Crystal record: KAgCrO3 (Cmcm)

The starting structure is that of CsNaTiO3 (Cmcm), with Ti replaced by Cr, Cs replaced by K, and Na replaced by Ag.

Method
VASP relaxed the atoms and the lattice in PBE+U, with PBE PAW potentials (O, K_sv, Cr_pv, Ag), a 520 eV cutoff, Gaussian smearing of 0.05 eV, U = 3.7 eV on Cr d and 4×4×2 k-points along the computed cell's own vectors. r2SCAN was run once at that geometry, with no U, from the same starting spins. Its potential for Cr has the 3p shell in the core. The spins are collinear and spin–orbit coupling is left out, so no moment has an orbital part. An atom's moment is the part within a sphere round it, so the atoms' moments needn't add up to the cell's. In a test, such moments on V to Ni lay typically 0.2 to 0.4 μB from measured ordered moments. In a test, a search of spin orders like the one below ended with antiparallel spins for three in four known antiferromagnets, and with parallel ones for seven in eight ferromagnets.

Computing times, on virtual CPUs of a shared Intel Xeon server
Method | k-points | Work | Runs | Total CPU time
PBE+U (VASP) | 4×4×2 | 1 cell of 24 atoms, relaxed | 10 | 4.8 h
r2SCAN (VASP) | 4×4×2 | 1 cell of 24 atoms, fixed geometry | 1 | 89 min
A total includes any relaxation, mostly from another method's geometry, and further runs for band edges, spin states, other properties or references, whose cells and meshes can differ.

A machine-learned potential finds that the relaxed structure, once disturbed, distorts and gains about 64 meV per atom or more. The PBE+U formation energy is against the pure elements, each relaxed by the same method but with no U on Cr. It includes the fitted corrections of Wang et al. (2021) that the Materials Project uses: −0.687 eV for each O and −1.999 eV for each Cr. In a test on known compounds, such values lay typically 0.05 eV per atom from measured enthalpies, and over 0.18 in one case of ten. It doesn't show whether the crystal is stable against other compounds.

Structure
The crystal is orthorhombic (Cmcm). Its 24-atom cell in JSON:
{"lattice_angstrom": [[0.0, 0.0, 5.5052], [3.0504, -5.4981, 0.0], [9.1512, 5.498, 0.0]], "species": ["O", "O", "O", "O", "O", "O", "O", "O", "O", "O", "O", "O", "K", "K", "K", "K", "Cr", "Cr", "Cr", "Cr", "Ag", "Ag", "Ag", "Ag"], "fractional": [[0.75, 0.684, 0.1053], [0.5, 0.1022, 0.1022], [0.0, 0.3978, 0.3978], [0.0, 0.1022, 0.1022], [0.5, 0.3978, 0.3978], [0.25, 0.816, 0.3947], [0.75, 0.184, 0.6053], [0.5, 0.6022, 0.6022], [0.0, 0.8978, 0.8978], [0.0, 0.6022, 0.6022], [0.5, 0.8978, 0.8978], [0.25, 0.316, 0.8947], [0.25, 0.6091, 0.1303], [0.75, 0.8909, 0.3697], [0.25, 0.1091, 0.6303], [0.75, 0.3909, 0.8697], [0.75, 0.9231, 0.0256], [0.25, 0.5769, 0.4744], [0.75, 0.4231, 0.5256], [0.25, 0.0769, 0.9744], [0.75, 0.365, 0.2117], [0.25, 0.135, 0.2883], [0.75, 0.865, 0.7117], [0.25, 0.635, 0.7883]]}

Spin moments in μB, in the same order of atoms:
PBE+U: −0.06 −0.05 0.05 −0.05 0.05 0.06 0.06 0.05 −0.05 0.05 −0.05 −0.06 0.00 0.00 0.00 0.00 2.14 −2.14 −2.14 2.14 −0.01 0.01 0.01 −0.01
r2SCAN: −0.04 −0.06 0.06 −0.06 0.06 0.04 0.04 0.06 −0.06 0.06 −0.06 −0.04 0.00 0.00 0.00 0.00 2.08 −2.07 −2.07 2.08 −0.01 0.01 0.01 −0.01

Results
Property | Method and value
Net spin moment of the 24-atom cell | PBE+U gives 0.00 μB, r2SCAN gives 0.00 μB
Formation energy | PBE+U gives −1.500 eV/atom
Volume | PBE+U gives 15.39 Å³ per atom

In PBE+U the state given has antiparallel spins that cancel, and a gap at the computed k-points. Its spins started with sizes of 4 μB on Cr. The cell was doubled to hold this order. The crystal was first relaxed from a start with parallel spins, and two other patterns of signs were then tried at that geometry. The lower lay 36 meV per atom of Cr below the first state, so it was relaxed in its turn and is the one given. The first had parallel spins, with a net moment of 8.00 μB for this cell. An order that wasn't tried may lie lower. The relaxation kept the symmetry of the atoms and their starting spins. Any distortions of under 0.02 Å were then averaged out.